Relaxed structures: Mo3Co4Ni5

A uniaxial stress strained Mo3Co4Ni5 along [110]. Positive strain is tensile. The atoms and the rest of the lattice relaxed, so that the only stress is the imposed one.

Mo3Co4Ni5 (P4/mmm), relaxed in r2SCAN (VASP):
{"group": "P4/mmm", "cell": {"a": 3.556, "c": 10.889}, "sites": [["Co", "2f", 0, 0.5, 0], ["Co", "2h", 0.5, 0.5, 0.1647], ["Mo", "1b", 0, 0, 0.5], ["Mo", "2g", 0, 0, 0.1596], ["Ni", "1d", 0.5, 0.5, 0.5], ["Ni", "4i", 0, 0.5, 0.3333]]}

Mo3Co4Ni5 (P4/mmm), -0.75% uniaxial strain along [110], relaxed in r2SCAN (VASP):
{"group": "Cmmm", "cell": {"a": 4.991, "b": 5.037, "c": 10.925}, "sites": [["Co", "4e", 0.25, 0.25, 0], ["Co", "4l", 0, 0.5, 0.1645], ["Mo", "2d", 0, 0, 0.5], ["Mo", "4k", 0, 0, 0.1596], ["Ni", "2c", 0, 0.5, 0.5], ["Ni", "8m", 0.25, 0.25, 0.3333]]}

Mo3Co4Ni5 (P4/mmm), -0.75% uniaxial strain along [110], relaxed in PBEsol (VASP):
{"group": "Cmmm", "cell": {"a": 4.973, "b": 5.018, "c": 10.868}, "sites": [["Co", "4e", 0.25, 0.25, 0], ["Co", "4l", 0, 0.5, 0.1646], ["Mo", "2d", 0, 0, 0.5], ["Mo", "4k", 0, 0, 0.1597], ["Ni", "2c", 0, 0.5, 0.5], ["Ni", "8m", 0.25, 0.25, 0.3333]]}

Mo3Co4Ni5 (P4/mmm), -1.5% uniaxial strain along [110], relaxed in r2SCAN (VASP):
{"group": "Cmmm", "cell": {"a": 4.954, "b": 5.044, "c": 10.961}, "sites": [["Co", "4e", 0.25, 0.25, 0], ["Co", "4l", 0, 0.5, 0.1643], ["Mo", "2d", 0, 0, 0.5], ["Mo", "4k", 0, 0, 0.1597], ["Ni", "2c", 0, 0.5, 0.5], ["Ni", "8m", 0.25, 0.25, 0.3332]]}

Mo3Co4Ni5 (P4/mmm), -1.5% uniaxial strain along [110], relaxed in PBEsol (VASP):
{"group": "Cmmm", "cell": {"a": 4.936, "b": 5.025, "c": 10.904}, "sites": [["Co", "4e", 0.25, 0.25, 0], ["Co", "4l", 0, 0.5, 0.1644], ["Mo", "2d", 0, 0, 0.5], ["Mo", "4k", 0, 0, 0.1598], ["Ni", "2c", 0, 0.5, 0.5], ["Ni", "8m", 0.25, 0.25, 0.3332]]}

Mo3Co4Ni5 (P4/mmm), -2.25% uniaxial strain along [110], relaxed in r2SCAN (VASP):
{"group": "Cmmm", "cell": {"a": 4.916, "b": 5.052, "c": 10.996}, "sites": [["Co", "4e", 0.25, 0.25, 0], ["Co", "4l", 0, 0.5, 0.1642], ["Mo", "2d", 0, 0, 0.5], ["Mo", "4k", 0, 0, 0.1597], ["Ni", "2c", 0, 0.5, 0.5], ["Ni", "8m", 0.25, 0.25, 0.3332]]}

Mo3Co4Ni5 (P4/mmm), -2.25% uniaxial strain along [110], relaxed in PBEsol (VASP):
{"group": "Cmmm", "cell": {"a": 4.898, "b": 5.032, "c": 10.938}, "sites": [["Co", "4e", 0.25, 0.25, 0], ["Co", "4l", 0, 0.5, 0.1643], ["Mo", "2d", 0, 0, 0.5], ["Mo", "4k", 0, 0, 0.1598], ["Ni", "2c", 0, 0.5, 0.5], ["Ni", "8m", 0.25, 0.25, 0.3332]]}

Mo3Co4Ni5 (P4/mmm), -2.25% uniaxial strain along [110], other dimensions held, relaxed in r2SCAN (VASP):
{"group": "Cmmm", "cell": {"a": 4.916, "b": 5.029, "c": 10.888}, "sites": [["Co", "4e", 0.25, 0.25, 0], ["Co", "4l", 0, 0.5, 0.1646], ["Mo", "2d", 0, 0, 0.5], ["Mo", "4k", 0, 0, 0.1599], ["Ni", "2c", 0, 0.5, 0.5], ["Ni", "8m", 0.25, 0.25, 0.3332]]}

Mo3Co4Ni5 (P4/mmm), -2.25% uniaxial strain along [110], other dimensions held, relaxed in PBEsol (VASP):
{"group": "Cmmm", "cell": {"a": 4.898, "b": 5.011, "c": 10.832}, "sites": [["Co", "4e", 0.25, 0.25, 0], ["Co", "4l", 0, 0.5, 0.1647], ["Mo", "2d", 0, 0, 0.5], ["Mo", "4k", 0, 0, 0.16], ["Ni", "2c", 0, 0.5, 0.5], ["Ni", "8m", 0.25, 0.25, 0.3332]]}
